Relaxed structures: InGaS2

The amount of Sb in InGaS2 was varied, by putting it in place of one S atom (next to 3 Ga) in cells of 28, 16 and 8 atoms. In each cell the atoms and the lattice relaxed.

Sb substituting for S (next to 3 Ga) in InGaS2 (R3m), 7.14% Sb, spin-polarized, relaxed in PBE+D3(BJ) (VASP):
{"group": "R3", "cell": {"a": 9.992, "c": 23.375}, "sites": [["Ga", "3a", 0, 0, 0.0841], ["Ga", "9b", 0.0417, 0.235, 0.7526], ["Ga", "9b", 0.1336, 0.7188, 0.0816], ["In", "3a", 0, 0, 0.1954], ["In", "9b", 0.0462, 0.2371, 0.8651], ["In", "9b", 0.1388, 0.7152, 0.1948], ["S", "3a", 0, 0, 0.5784], ["S", "9b", 0.0391, 0.2307, 0.0419], ["S", "9b", 0.0479, 0.2362, 0.251], ["S", "9b", 0.1411, 0.7134, 0.5847], ["S", "9b", 0.1427, 0.7049, 0.3759], ["Sb", "3a", 0, 0, 0.361]]}

Sb substituting for S (next to 3 Ga) in InGaS2 (R3m), 12.5% Sb, relaxed in PBE+D3(BJ) (VASP):
{"group": "R3m", "cell": {"a": 7.646, "c": 23.169}, "sites": [["Ga", "3a", 0, 0, 0.0595], ["Ga", "9b", 0.0063, 0.5032, 0.0596], ["In", "3a", 0, 0, 0.947], ["In", "9b", 0.0031, 0.5015, 0.9452], ["S", "3a", 0, 0, 0.5605], ["S", "9b", 0.0049, 0.5024, 0.558], ["S", "9b", 0.1676, 0.3351, 0.0994], ["Sb", "3a", 0, 0, 0.7824]]}

Sb substituting for S (next to 3 Ga) in InGaS2 (R3m), 25% Sb, relaxed in PBE+D3(BJ) (VASP):
8
Lattice="3.7343 0 0 -1.8671 3.234 0 1.8671 -1.078 16.6211" pbc="T T T"
Ga 3.734 0 1.063
Sb 1.867 1.078 2.763
S 0 2.156 5.93
In 1.867 1.078 7.216
Ga 1.867 1.078 9.843
S 0 2.156 10.857
S 3.734 0 13.781
In 0 2.156 15.063
